Relaxed structures: Ge7Si3

A uniaxial stress strained Ge7Si3 along [11-20]. Positive strain is tensile. Indices refer to the conventional cell of the ordered crystal (R3m). On the cubic axes of the simpler crystal in which Si and Ge aren't told apart, [11-20] is of the type <110>. The atoms and the rest of the lattice relaxed, so that the only stress is the imposed one.

Ge7Si3 (R3m), -1% uniaxial strain along [11-20], relaxed in PBEsol (VASP):
{"group": "Cm", "cell": {"a": 6.868, "b": 3.918, "c": 16.324, "beta": 98.23}, "sites": [["Ge", "2a", 0.0514, 0, 0.1534], ["Ge", "2a", 0.0991, 0.5, 0.7978], ["Ge", "2a", 0.1501, 0.5, 0.9493], ["Ge", "2a", 0.2492, 0, 0.7454], ["Ge", "2a", 0.3004, 0.5, 0.4026], ["Ge", "2a", 0.4504, 0, 0.3501], ["Ge", "2a", 0.4999, 0.5, 0.0014], ["Si", "2a", 0.1986, 0, 0.5968], ["Si", "2a", 0.3508, 0.5, 0.5512], ["Si", "2a", 0.4001, 0, 0.2019]]}

Ge7Si3 (R3m), -2% uniaxial strain along [11-20], relaxed in PBEsol (VASP):
{"group": "Cm", "cell": {"a": 6.886, "b": 3.878, "c": 16.355, "beta": 98.41}, "sites": [["Ge", "2a", 0.0519, 0, 0.1533], ["Ge", "2a", 0.0986, 0.5, 0.798], ["Ge", "2a", 0.1505, 0.5, 0.9492], ["Ge", "2a", 0.2496, 0, 0.7453], ["Ge", "2a", 0.3, 0.5, 0.4028], ["Ge", "2a", 0.4509, 0, 0.3499], ["Ge", "2a", 0.4995, 0.5, 0.0016], ["Si", "2a", 0.1982, 0, 0.5969], ["Si", "2a", 0.3512, 0.5, 0.5511], ["Si", "2a", 0.3997, 0, 0.202]]}

Ge7Si3 (R3m), -3% uniaxial strain along [11-20], relaxed in PBEsol (VASP):
{"group": "Cm", "cell": {"a": 6.903, "b": 3.838, "c": 16.386, "beta": 98.58}, "sites": [["Ge", "2a", 0.0524, 0, 0.1532], ["Ge", "2a", 0.098, 0.5, 0.7981], ["Ge", "2a", 0.1511, 0.5, 0.949], ["Ge", "2a", 0.2499, 0, 0.7451], ["Ge", "2a", 0.2995, 0.5, 0.403], ["Ge", "2a", 0.4514, 0, 0.3498], ["Ge", "2a", 0.4991, 0.5, 0.0018], ["Si", "2a", 0.1978, 0, 0.597], ["Si", "2a", 0.3515, 0.5, 0.551], ["Si", "2a", 0.3994, 0, 0.2021]]}

Ge7Si3 (R3m), -3% uniaxial strain along [11-20], other dimensions held, relaxed in PBEsol (VASP):
{"group": "Cm", "cell": {"a": 6.855, "b": 3.838, "c": 16.293, "beta": 98.07}, "sites": [["Ge", "2a", 0.0009, 0, 0.9983], ["Ge", "2a", 0.0486, 0.5, 0.6503], ["Ge", "2a", 0.2005, 0, 0.5971], ["Ge", "2a", 0.2502, 0.5, 0.2548], ["Ge", "2a", 0.3489, 0, 0.051], ["Ge", "2a", 0.4021, 0, 0.2018], ["Ge", "2a", 0.4475, 0.5, 0.8469], ["Si", "2a", 0.1005, 0.5, 0.7979], ["Si", "2a", 0.1486, 0, 0.449], ["Si", "2a", 0.3023, 0.5, 0.403]]}
